Relaxed structures: Ti5Al2C3

A uniaxial stress strained Ti5Al2C3 along [1-100]. Positive strain is tensile. Indices refer to the conventional cell of the ordered crystal (R-3m). The atoms and the rest of the lattice relaxed, so that the only stress is the imposed one.

Ti5Al2C3 (R-3m), -1% uniaxial strain along [1-100], relaxed in PBEsol (VASP):
{"group": "C2/m", "cell": {"a": 5.224, "b": 3.052, "c": 16.187, "beta": 96.17}, "sites": [["Al", "4i", 0.0985, 0.5, 0.7882], ["C", "2a", 0, 0, 0], ["C", "4i", 0.1401, 0, 0.4203], ["Ti", "2d", 0, 0.5, 0.5], ["Ti", "4i", 0.1899, 0.5, 0.0709], ["Ti", "4i", 0.2161, 0, 0.6464]]}

Ti5Al2C3 (R-3m), +1% uniaxial strain along [1-100], relaxed in PBEsol (VASP):
{"group": "C2/m", "cell": {"a": 5.33, "b": 3.041, "c": 16.128, "beta": 96.33}, "sites": [["Al", "4i", 0.0939, 0.5, 0.7882], ["C", "2a", 0, 0, 0], ["C", "4i", 0.1401, 0, 0.4202], ["Ti", "2d", 0, 0.5, 0.5], ["Ti", "4i", 0.1906, 0.5, 0.0708], ["Ti", "4i", 0.2148, 0, 0.6462]]}

Ti5Al2C3 (R-3m), +2% uniaxial strain along [1-100], relaxed in PBEsol (VASP):
{"group": "C2/m", "cell": {"a": 5.382, "b": 3.037, "c": 16.1, "beta": 96.4}, "sites": [["Al", "4i", 0.092, 0.5, 0.7882], ["C", "2a", 0, 0, 0], ["C", "4i", 0.14, 0, 0.4201], ["Ti", "2d", 0, 0.5, 0.5], ["Ti", "4i", 0.1908, 0.5, 0.0707], ["Ti", "4i", 0.2144, 0, 0.6461]]}

Ti5Al2C3 (R-3m), +2% uniaxial strain along [1-100], other dimensions held, relaxed in PBEsol (VASP):
{"group": "C2/m", "cell": {"a": 5.382, "b": 3.047, "c": 16.161, "beta": 96.37}, "sites": [["Al", "4i", 0.0927, 0.5, 0.7881], ["C", "2a", 0, 0, 0], ["C", "4i", 0.14, 0, 0.4203], ["Ti", "2d", 0, 0.5, 0.5], ["Ti", "4i", 0.1906, 0.5, 0.0705], ["Ti", "4i", 0.2145, 0, 0.6457]]}
